Relaxed structures: Pb5STe4

One point defect at a time was put into Pb5STe4: Pb vacancy (site 2 of 3); Cu interstitial. The perfect cell has 30 atoms. Its lattice was held, and the atoms relaxed.

Pb5STe4 (C2/m), relaxed in r2SCAN (our DFT code):
{"group": "C2/m", "cell": {"a": 7.865, "b": 4.541, "c": 18.698, "beta": 98.06}, "sites": [["Pb", "2a", 0, 0, 0], ["Pb", "4i", 0.0976, 0.5, 0.7923], ["Pb", "4i", 0.1953, 0, 0.5843], ["S", "2d", 0, 0.5, 0.5], ["Te", "4i", 0.1034, 0, 0.3114], ["Te", "4i", 0.2011, 0.5, 0.1037]]}

Pb5STe4 (C2/m), relaxed in LDA (CP2K):
{"group": "C2/m", "cell": {"a": 7.652, "b": 4.418, "c": 18.167, "beta": 98.07}, "sites": [["Pb", "2a", 0, 0, 0], ["Pb", "4i", 0.0974, 0.5, 0.792], ["Pb", "4i", 0.1951, 0, 0.5837], ["S", "2d", 0, 0.5, 0.5], ["Te", "4i", 0.1034, 0, 0.3119], ["Te", "4i", 0.2011, 0.5, 0.1039]]}

A neutral Pb vacancy (site 2 of 3) in Pb5STe4 (C2/m), 30-atom cell, relaxed in r2SCAN (our DFT code):
29
Lattice="6.8116 -3.9327 0 6.8116 3.9327 0 -2.2705 1.3109 18.5134" pbc="T T T"
Te 4.559 -2.632 1.935
Te 2.268 1.296 1.934
Te 6.824 1.321 1.934
Pb 2.257 -1.303 3.839
Pb 6.792 -1.321 3.843
Pb 4.54 2.644 3.843
Te -0.01 0.006 5.606
Te 4.551 -0.011 5.821
Te 9.097 -0.003 5.821
Pb 4.531 -2.616 7.753
Pb 2.223 1.335 7.763
Pb 6.767 1.34 7.763
S 6.844 -1.01 9.234
S 4.296 2.443 9.234
S 2.519 -1.454 9.269
Pb 4.524 -0.011 10.81
Pb 9.083 0.02 10.81
Te 4.551 -2.627 12.842
Te 2.266 1.286 12.803
Te 6.831 1.327 12.803
Pb 2.294 -1.324 14.557
Pb 6.826 -1.258 14.566
Pb 4.503 2.583 14.566
Te 0.017 -0.01 16.641
Te 4.554 -0.012 16.633
Te 9.099 -0.005 16.633
Pb -2.242 1.294 18.485
Pb 2.253 1.305 18.464
Pb 6.807 1.329 18.464

A neutral Pb vacancy (site 2 of 3) in Pb5STe4 (C2/m), 30-atom cell, relaxed in PBEsol (our DFT code):
29
Lattice="6.7167 -3.8779 0 6.7167 3.8779 0 -2.2389 1.2926 18.2595" pbc="T T T"
Te 4.488 -2.591 1.899
Te 2.23 1.285 1.899
Te 6.719 1.304 1.899
Pb 2.249 -1.299 3.822
Pb 6.713 -1.285 3.815
Pb 4.469 2.585 3.815
Te -0.013 0.008 5.575
Te 4.479 -0.005 5.738
Te 8.96 0.001 5.738
Pb 4.512 -2.605 7.693
Pb 2.187 1.272 7.687
Pb 6.709 1.348 7.687
S 2.431 -1.404 9.13
S 6.722 -1.058 9.096
S 4.278 2.463 9.096
Pb 4.477 -0.009 10.682
Pb 8.962 0.005 10.682
Te 4.492 -2.593 12.601
Te 2.223 1.27 12.587
Te 6.728 1.318 12.587
Pb 2.272 -1.312 14.367
Pb 6.725 -1.239 14.373
Pb 4.435 2.551 14.373
Te 0.011 -0.007 16.36
Te 4.48 -0.008 16.368
Te 8.963 0.002 16.368
Pb -2.214 1.278 18.229
Pb 2.218 1.285 18.23
Pb 6.713 1.314 18.23

A neutral Pb vacancy (site 2 of 3) in Pb5STe4 (C2/m), 30-atom cell, relaxed in LDA (CP2K):
29
Lattice="6.6264 -3.8258 0 6.6264 3.8258 0 -2.2088 1.2753 17.9869" pbc="T T T"
Te 4.43 -2.557 1.877
Te 2.203 1.269 1.877
Te 6.628 1.284 1.877
Pb 2.204 -1.272 3.749
Pb 6.617 -1.281 3.749
Pb 4.418 2.561 3.749
Te -0.016 0.009 5.495
Te 4.42 -0.008 5.661
Te 8.844 0.002 5.661
Pb 4.431 -2.558 7.568
Pb 2.168 1.271 7.562
Pb 6.61 1.313 7.562
S 2.409 -1.391 9.017
S 6.636 -1.029 8.971
S 4.209 2.419 8.971
Pb 4.41 -0.01 10.528
Pb 8.84 0.011 10.528
Te 4.457 -2.573 12.403
Te 2.182 1.243 12.404
Te 6.641 1.315 12.404
Pb 2.272 -1.312 14.141
Pb 6.631 -1.199 14.153
Pb 4.354 2.508 14.153
Te 0.016 -0.009 16.116
Te 4.422 -0.008 16.139
Te 8.844 0 16.139
Pb -2.173 1.255 17.948
Pb 2.176 1.264 17.946
Pb 6.62 1.31 17.946

A neutral Cu interstitial in Pb5STe4 (C2/m), 30-atom cell, relaxed in r2SCAN (our DFT code):
31
Lattice="6.8116 -3.9327 0 6.8116 3.9327 0 -2.2705 1.3109 18.5134" pbc="T T T"
Pb 4.508 -0.02 0.103
Pb 9.058 -0.005 0.103
Pb 13.577 -0.002 0.1
Te 2.232 1.304 1.975
Te 6.774 1.305 1.975
Te 11.315 1.304 2.007
Pb 6.784 -1.319 3.902
Pb 4.509 2.606 3.902
Pb 9.039 2.618 3.915
Te 4.506 -0.019 5.822
Te 9.056 -0.004 5.822
Te 6.753 3.938 5.82
Pb 2.235 1.246 7.707
Pb 6.825 1.33 7.707
Pb 11.259 1.336 7.723
S 6.789 -1.303 9.254
S 4.498 2.594 9.254
S 9.028 2.624 9.375
Pb 9.052 -0.284 10.8
Pb 4.747 0.125 10.8
Pb 6.561 4.048 10.791
Cu 9.065 2.603 11.7
Te 2.227 1.175 12.784
Te 6.883 1.374 12.784
Te 11.22 1.358 12.789
Pb 6.773 -1.322 14.726
Pb 4.507 2.618 14.726
Pb 9.051 2.611 14.962
Te 9.043 -0.06 16.663
Te 4.549 0.021 16.663
Te 6.731 3.95 16.657

A neutral Cu interstitial in Pb5STe4 (C2/m), 30-atom cell, relaxed in PBEsol (our DFT code):
31
Lattice="6.7167 -3.8779 0 6.7167 3.8779 0 -2.2389 1.2926 18.2595" pbc="T T T"
Pb 4.444 -0.029 0.099
Pb 8.939 0.001 0.099
Pb 13.38 0.003 0.094
Te 2.2 1.283 1.947
Te 6.681 1.288 1.947
Te 11.158 1.285 1.987
Pb 6.692 -1.295 3.847
Pb 4.442 2.565 3.847
Pb 8.909 2.584 3.857
Te 4.445 -0.017 5.744
Te 8.929 -0.006 5.744
Te 6.654 3.886 5.739
Pb 2.199 1.241 7.604
Pb 6.717 1.31 7.604
Pb 11.111 1.312 7.626
S 6.69 -1.288 9.108
S 4.436 2.564 9.108
S 8.909 2.584 9.259
Pb 8.924 -0.258 10.643
Pb 4.661 0.114 10.643
Pb 6.49 3.98 10.63
Cu 8.942 2.565 11.571
Te 2.197 1.162 12.617
Te 11.076 1.333 12.617
Te 6.784 1.351 12.617
Pb 6.679 -1.303 14.521
Pb 4.443 2.58 14.521
Pb 8.926 2.574 14.754
Te 8.918 -0.069 16.437
Te 4.494 0.025 16.437
Te 6.633 3.898 16.433

A neutral Cu interstitial in Pb5STe4 (C2/m), 30-atom cell, relaxed in LDA (CP2K):
31
Lattice="6.6264 -3.8258 0 6.6264 3.8258 0 -2.2088 1.2753 17.9869" pbc="T T T"
Pb 4.386 -0.025 0.107
Pb 8.816 -0.002 0.107
Pb 13.201 0.002 0.103
Te 2.17 1.266 1.918
Te 6.59 1.272 1.918
Te 11.005 1.27 1.952
Pb 6.603 -1.279 3.792
Pb 4.384 2.53 3.792
Pb 8.787 2.55 3.807
Te 4.382 -0.019 5.653
Te 8.809 -0.002 5.653
Te 6.562 3.835 5.651
Pb 2.172 1.224 7.488
Pb 6.628 1.291 7.488
Pb 10.959 1.296 7.513
S 6.601 -1.269 8.975
S 4.376 2.527 8.975
S 8.782 2.553 9.064
Pb 8.806 -0.268 10.49
Pb 4.611 0.117 10.49
Pb 6.395 3.931 10.478
Cu 8.828 2.527 11.347
Te 2.166 1.163 12.434
Te 6.678 1.326 12.434
Te 10.944 1.305 12.438
Pb 6.59 -1.286 14.316
Pb 4.384 2.545 14.316
Pb 8.806 2.539 14.545
Te 8.798 -0.06 16.194
Te 4.426 0.02 16.194
Te 6.549 3.842 16.191
